Relaxed structures: MgZr3Ir2NiAl2

In MgZr3Ir2NiAl2, every Ir atom was replaced by Cu, Zn or Au. Each began in the structure of MgZr3Ir2NiAl2, and the atoms and the lattice relaxed within its symmetry.

MgZr3Ir2NiAl2 (Amm2), relaxed in BEEF-vdW (VASP):
{"group": "Amm2", "cell": {"a": 3.437, "b": 12.594, "c": 7.29}, "sites": [["Al", "4d", 0, 0.1253, 0.6301], ["Ir", "4d", 0, 0.1687, 0.257], ["Mg", "2a", 0, 0, 0.0011], ["Ni", "2b", 0.5, 0, 0.7363], ["Zr", "2b", 0.5, 0, 0.3563], ["Zr", "4e", 0.5, 0.206, 0.9564]]}

MgZr3Ir2NiAl2 (Amm2), relaxed in AM05 (VASP):
{"group": "Amm2", "cell": {"a": 3.366, "b": 12.495, "c": 7.224}, "sites": [["Al", "4d", 0, 0.1256, 0.63], ["Ir", "4d", 0, 0.1688, 0.2573], ["Mg", "2a", 0, 0, 0.0011], ["Ni", "2b", 0.5, 0, 0.7351], ["Zr", "2b", 0.5, 0, 0.3558], ["Zr", "4e", 0.5, 0.2057, 0.957]]}

MgZr3Ir2NiAl2 (Amm2), relaxed in r2SCAN+SOC (our DFT code):
{"group": "Amm2", "cell": {"a": 3.525, "b": 12.296, "c": 7.156}, "sites": [["Al", "4d", 0, 0.1222, 0.6317], ["Ir", "4d", 0, 0.1697, 0.2577], ["Mg", "2a", 0, 0, 0.9969], ["Ni", "2b", 0.5, 0, 0.7355], ["Zr", "2b", 0.5, 0, 0.3514], ["Zr", "4e", 0.5, 0.2081, 0.959]]}

MgZr3Ir2NiAl2 (Amm2), relaxed in HSE06 (our DFT code) (doubtful: it relaxed to a cell whose proportions differ from the given one's by over 8%):
{"group": "Amm2", "cell": {"a": 3.282, "b": 12.754, "c": 7.358}, "sites": [["Al", "4d", 0, 0.1262, 0.3688], ["Ir", "4d", 0, 0.1684, 0.7434], ["Mg", "2a", 0, 0, 0.9993], ["Ni", "2b", 0.5, 0, 0.2672], ["Zr", "2b", 0.5, 0, 0.6439], ["Zr", "4e", 0.5, 0.206, 0.0423]]}

MgZr3Ir2NiAl2 (Amm2), relaxed in LDA (SIESTA):
{"group": "Amm2", "cell": {"a": 3.352, "b": 12.378, "c": 7.167}, "sites": [["Al", "4d", 0, 0.1248, 0.6303], ["Ir", "4d", 0, 0.1688, 0.2571], ["Mg", "2a", 0, 0, 0.0008], ["Ni", "2b", 0.5, 0, 0.7359], ["Zr", "2b", 0.5, 0, 0.3555], ["Zr", "4e", 0.5, 0.205, 0.9567]]}

MgZr3Cu2NiAl2 (Amm2), relaxed in PBEsol (our DFT code):
{"group": "Amm2", "cell": {"a": 4.052, "b": 11.157, "c": 6.557}, "sites": [["Al", "4d", 0, 0.1215, 0.63], ["Cu", "4d", 0, 0.1714, 0.2612], ["Mg", "2a", 0, 0, 0.9998], ["Ni", "2b", 0.5, 0, 0.7421], ["Zr", "2b", 0.5, 0, 0.3524], ["Zr", "4e", 0.5, 0.2073, 0.952]]}

MgZr3Cu2NiAl2 (Amm2), relaxed in AM05 (VASP):
{"group": "Amm2", "cell": {"a": 4.059, "b": 11.16, "c": 6.559}, "sites": [["Al", "4d", 0, 0.1214, 0.63], ["Cu", "4d", 0, 0.1713, 0.2609], ["Mg", "2a", 0, 0, 0.9993], ["Ni", "2b", 0.5, 0, 0.742], ["Zr", "2b", 0.5, 0, 0.3527], ["Zr", "4e", 0.5, 0.2076, 0.9524]]}

MgZr3Cu2NiAl2 (Amm2), relaxed in r2SCAN+SOC (our DFT code):
{"group": "Amm2", "cell": {"a": 4.095, "b": 11.217, "c": 6.58}, "sites": [["Al", "4d", 0, 0.1207, 0.6299], ["Cu", "4d", 0, 0.1722, 0.261], ["Mg", "2a", 0, 0, 0.999], ["Ni", "2b", 0.5, 0, 0.7424], ["Zr", "2b", 0.5, 0, 0.3526], ["Zr", "4e", 0.5, 0.207, 0.9524]]}

MgZr3Cu2NiAl2 (Amm2), relaxed in HSE06 (our DFT code):
{"group": "Amm2", "cell": {"a": 4.148, "b": 11.176, "c": 6.545}, "sites": [["Al", "4d", 0, 0.1205, 0.6301], ["Cu", "4d", 0, 0.1724, 0.2608], ["Mg", "2a", 0, 0, 0.9993], ["Ni", "2b", 0.5, 0, 0.7438], ["Zr", "2b", 0.5, 0, 0.3546], ["Zr", "4e", 0.5, 0.2065, 0.9506]]}

MgZr3Zn2NiAl2 (Amm2), relaxed in PBEsol (our DFT code):
{"group": "Amm2", "cell": {"a": 4.01, "b": 11.392, "c": 6.672}, "sites": [["Al", "4d", 0, 0.1201, 0.6317], ["Mg", "2a", 0, 0, 0.9954], ["Ni", "2b", 0.5, 0, 0.7417], ["Zn", "4d", 0, 0.1694, 0.2574], ["Zr", "2b", 0.5, 0, 0.3547], ["Zr", "4e", 0.5, 0.2046, 0.9553]]}

MgZr3Zn2NiAl2 (Amm2), relaxed in AM05 (VASP):
{"group": "Amm2", "cell": {"a": 4.012, "b": 11.401, "c": 6.677}, "sites": [["Al", "4d", 0, 0.12, 0.6317], ["Mg", "2a", 0, 0, 0.995], ["Ni", "2b", 0.5, 0, 0.7414], ["Zn", "4d", 0, 0.1694, 0.2574], ["Zr", "2b", 0.5, 0, 0.3546], ["Zr", "4e", 0.5, 0.205, 0.9557]]}

MgZr3Zn2NiAl2 (Amm2), relaxed in r2SCAN+SOC (our DFT code):
{"group": "Amm2", "cell": {"a": 4.057, "b": 11.433, "c": 6.701}, "sites": [["Al", "4d", 0, 0.1194, 0.6318], ["Mg", "2a", 0, 0, 0.9941], ["Ni", "2b", 0.5, 0, 0.7416], ["Zn", "4d", 0, 0.1698, 0.2577], ["Zr", "2b", 0.5, 0, 0.3545], ["Zr", "4e", 0.5, 0.2046, 0.9556]]}

MgZr3Zn2NiAl2 (Amm2), relaxed in HSE06 (our DFT code):
{"group": "Amm2", "cell": {"a": 4.072, "b": 11.431, "c": 6.7}, "sites": [["Al", "4d", 0, 0.1191, 0.6317], ["Mg", "2a", 0, 0, 0.9937], ["Ni", "2b", 0.5, 0, 0.742], ["Zn", "4d", 0, 0.1699, 0.2576], ["Zr", "2b", 0.5, 0, 0.3552], ["Zr", "4e", 0.5, 0.2047, 0.9556]]}

MgZr3Au2NiAl2 (Amm2), relaxed in PBEsol (our DFT code):
{"group": "Amm2", "cell": {"a": 4.054, "b": 11.624, "c": 6.787}, "sites": [["Al", "4d", 0, 0.1178, 0.6328], ["Au", "4d", 0, 0.1702, 0.2578], ["Mg", "2a", 0, 0, 0.9949], ["Ni", "2b", 0.5, 0, 0.7414], ["Zr", "2b", 0.5, 0, 0.3594], ["Zr", "4e", 0.5, 0.2013, 0.9518]]}

MgZr3Au2NiAl2 (Amm2), relaxed in BEEF-vdW (VASP):
{"group": "Amm2", "cell": {"a": 4.137, "b": 11.748, "c": 6.86}, "sites": [["Al", "4d", 0, 0.1171, 0.6332], ["Au", "4d", 0, 0.17, 0.257], ["Mg", "2a", 0, 0, 0.994], ["Ni", "2b", 0.5, 0, 0.7433], ["Zr", "2b", 0.5, 0, 0.3612], ["Zr", "4e", 0.5, 0.2014, 0.9508]]}

MgZr3Au2NiAl2 (Amm2), relaxed in AM05 (VASP):
{"group": "Amm2", "cell": {"a": 4.056, "b": 11.611, "c": 6.784}, "sites": [["Al", "4d", 0, 0.1179, 0.6327], ["Au", "4d", 0, 0.1702, 0.2578], ["Mg", "2a", 0, 0, 0.9945], ["Ni", "2b", 0.5, 0, 0.7412], ["Zr", "2b", 0.5, 0, 0.3588], ["Zr", "4e", 0.5, 0.202, 0.9525]]}

MgZr3Au2NiAl2 (Amm2), relaxed in r2SCAN+SOC (our DFT code):
{"group": "Amm2", "cell": {"a": 4.082, "b": 11.664, "c": 6.815}, "sites": [["Al", "4d", 0, 0.1175, 0.6328], ["Au", "4d", 0, 0.1705, 0.2579], ["Mg", "2a", 0, 0, 0.9945], ["Ni", "2b", 0.5, 0, 0.7411], ["Zr", "2b", 0.5, 0, 0.3581], ["Zr", "4e", 0.5, 0.2015, 0.9528]]}

MgZr3Au2NiAl2 (Amm2), relaxed in HSE06 (our DFT code):
{"group": "Amm2", "cell": {"a": 4.114, "b": 11.637, "c": 6.788}, "sites": [["Al", "4d", 0, 0.1173, 0.6324], ["Au", "4d", 0, 0.171, 0.2577], ["Mg", "2a", 0, 0, 0.9945], ["Ni", "2b", 0.5, 0, 0.7412], ["Zr", "2b", 0.5, 0, 0.358], ["Zr", "4e", 0.5, 0.202, 0.9534]]}

MgZr3Au2NiAl2 (Amm2), relaxed in LDA (SIESTA):
{"group": "Amm2", "cell": {"a": 4.031, "b": 11.529, "c": 6.723}, "sites": [["Al", "4d", 0, 0.1173, 0.633], ["Au", "4d", 0, 0.1703, 0.2574], ["Mg", "2a", 0, 0, 0.9954], ["Ni", "2b", 0.5, 0, 0.7418], ["Zr", "2b", 0.5, 0, 0.3588], ["Zr", "4e", 0.5, 0.2004, 0.9519]]}

MgZr3Au2NiAl2 (Amm2), held on the lattice of MgZr3Ir2NiAl2, relaxed in r2SCAN (our DFT code):
{"group": "Amm2", "cell": {"a": 3.526, "b": 12.297, "c": 7.16}, "sites": [["Al", "4d", 0, 0.1206, 0.633], ["Au", "4d", 0, 0.168, 0.2542], ["Mg", "2a", 0, 0, 0.9995], ["Ni", "2b", 0.5, 0, 0.7421], ["Zr", "2b", 0.5, 0, 0.3687], ["Zr", "4e", 0.5, 0.1969, 0.948]]}

MgZr3Au2NiAl2 (Amm2), held on the lattice of MgZr3Ir2NiAl2, relaxed in PBEsol (our DFT code):
{"group": "Amm2", "cell": {"a": 3.402, "b": 12.431, "c": 7.197}, "sites": [["Al", "4d", 0, 0.1236, 0.6315], ["Au", "4d", 0, 0.1673, 0.2547], ["Mg", "2a", 0, 0, 0.0029], ["Ni", "2b", 0.5, 0, 0.7413], ["Zr", "2b", 0.5, 0, 0.3709], ["Zr", "4e", 0.5, 0.1953, 0.9465]]}

MgZr3Au2NiAl2 (Amm2), held on the lattice of MgZr3Ir2NiAl2, relaxed in AM05 (VASP):
{"group": "Amm2", "cell": {"a": 3.366, "b": 12.495, "c": 7.224}, "sites": [["Al", "4d", 0, 0.1245, 0.6312], ["Au", "4d", 0, 0.167, 0.2547], ["Mg", "2a", 0, 0, 0.0035], ["Ni", "2b", 0.5, 0, 0.741], ["Zr", "2b", 0.5, 0, 0.3712], ["Zr", "4e", 0.5, 0.1955, 0.9466]]}

MgZr3Au2NiAl2 (Amm2), held on the lattice of MgZr3Ir2NiAl2, relaxed in r2SCAN+SOC (our DFT code):
{"group": "Amm2", "cell": {"a": 3.525, "b": 12.296, "c": 7.156}, "sites": [["Al", "4d", 0, 0.1207, 0.6327], ["Au", "4d", 0, 0.1683, 0.2543], ["Mg", "2a", 0, 0, 0.9996], ["Ni", "2b", 0.5, 0, 0.742], ["Zr", "2b", 0.5, 0, 0.3678], ["Zr", "4e", 0.5, 0.1972, 0.9486]]}

MgZr3Au2NiAl2 (Amm2), held on the lattice of MgZr3Ir2NiAl2, relaxed in HSE06 (our DFT code) (doubtful: it relaxed to a cell whose proportions differ from the given one's by over 8%):
{"group": "Amm2", "cell": {"a": 3.281, "b": 12.755, "c": 7.357}, "sites": [["Al", "4d", 0, 0.1248, 0.3687], ["Au", "4d", 0, 0.1666, 0.7456], ["Mg", "2a", 0, 0, 0.9961], ["Ni", "2b", 0.5, 0, 0.2595], ["Zr", "2b", 0.5, 0, 0.6264], ["Zr", "4e", 0.5, 0.1945, 0.0544]]}
